Relaxed structures: Bi4P2Te5Se

One point defect at a time was put into Bi4P2Te5Se: Te vacancy (site 2 of 5); Bi vacancy (site 1 of 4); Bi vacancy (site 2 of 4). The perfect cell has 36 atoms. Its lattice was held, and the atoms relaxed.

Bi4P2Te5Se (P3m1), relaxed in PBEsol (VASP):
{"group": "P3m1", "cell": {"a": 4.185, "c": 22.913}, "sites": [["Bi", "1a", 0, 0, 0.1203], ["Bi", "1b", "1/3", "2/3", 0.305], ["Bi", "1c", "2/3", "1/3", 0.4761], ["Bi", "1c", "2/3", "1/3", 0.7051], ["P", "1a", 0, 0, 0.8692], ["P", "1b", "1/3", "2/3", 0.535], ["Se", "1a", 0, 0, 0.375], ["Te", "1a", 0, 0, 0.6254], ["Te", "1b", "1/3", "2/3", 0.0408], ["Te", "1b", "1/3", "2/3", 0.8011], ["Te", "1c", "2/3", "1/3", 0.2164], ["Te", "1c", "2/3", "1/3", 0.9307]]}

A neutral Te vacancy (site 2 of 5) in Bi4P2Te5Se (P3m1), 36-atom cell, relaxed in PBEsol (VASP):
{"group": "P31m", "cell": {"a": 7.249, "c": 22.913}, "sites": [["Bi", "1a", 0, 0, 0.7022], ["Bi", "2b", "1/3", "2/3", 0.6943], ["Bi", "3c", 0, 0.3008, 0.8813], ["Bi", "3c", 0, 0.6643, 0.2933], ["Bi", "3c", 0, 0.6674, 0.5248], ["P", "1a", 0, 0, 0.4659], ["P", "2b", "1/3", "2/3", 0.4658], ["P", "3c", 0, 0.3277, 0.1282], ["Se", "3c", 0, 0.3286, 0.627], ["Te", "1a", 0, 0, 0.1969], ["Te", "2b", "1/3", "2/3", 0.1989], ["Te", "2b", "1/3", "2/3", 0.9542], ["Te", "3c", 0, 0.333, 0.3738], ["Te", "3c", 0, 0.6549, 0.7868], ["Te", "3c", 0, 0.6744, 0.0675]]}

A neutral Bi vacancy (site 1 of 4) in Bi4P2Te5Se (P3m1), 36-atom cell, relaxed in PBEsol (VASP):
{"group": "P31m", "cell": {"a": 7.249, "c": 22.913}, "sites": [["Bi", "1a", 0, 0, 0.51], ["Bi", "2b", "1/3", "2/3", 0.2966], ["Bi", "2b", "1/3", "2/3", 0.5222], ["Bi", "3c", 0, 0.3328, 0.6936], ["Bi", "3c", 0, 0.6634, 0.8817], ["P", "3c", 0, 0.3621, 0.4591], ["P", "3c", 0, 0.6378, 0.136], ["Se", "3c", 0, 0.6749, 0.622], ["Te", "1a", 0, 0, 0.0718], ["Te", "1a", 0, 0, 0.7813], ["Te", "2b", "1/3", "2/3", 0.0721], ["Te", "2b", "1/3", "2/3", 0.7833], ["Te", "3c", 0, 0.324, 0.2013], ["Te", "3c", 0, 0.3277, 0.9622], ["Te", "3c", 0, 0.6646, 0.3755]]}

A neutral Bi vacancy (site 2 of 4) in Bi4P2Te5Se (P3m1), 36-atom cell, relaxed in PBEsol (VASP):
{"group": "P31m", "cell": {"a": 7.249, "c": 22.913}, "sites": [["Bi", "2b", "1/3", "2/3", 0.6914], ["Bi", "3c", 0, 0.3391, 0.8733], ["Bi", "3c", 0, 0.6639, 0.5308], ["Bi", "3c", 0, 0.6658, 0.2948], ["P", "1a", 0, 0, 0.473], ["P", "2b", "1/3", "2/3", 0.4716], ["P", "3c", 0, 0.3306, 0.1272], ["Se", "3c", 0, 0.3428, 0.6249], ["Te", "1a", 0, 0, 0.2], ["Te", "1a", 0, 0, 0.9562], ["Te", "2b", "1/3", "2/3", 0.2001], ["Te", "2b", "1/3", "2/3", 0.9566], ["Te", "3c", 0, 0.3318, 0.3766], ["Te", "3c", 0, 0.6681, 0.066], ["Te", "3c", 0, 0.6708, 0.7851]]}
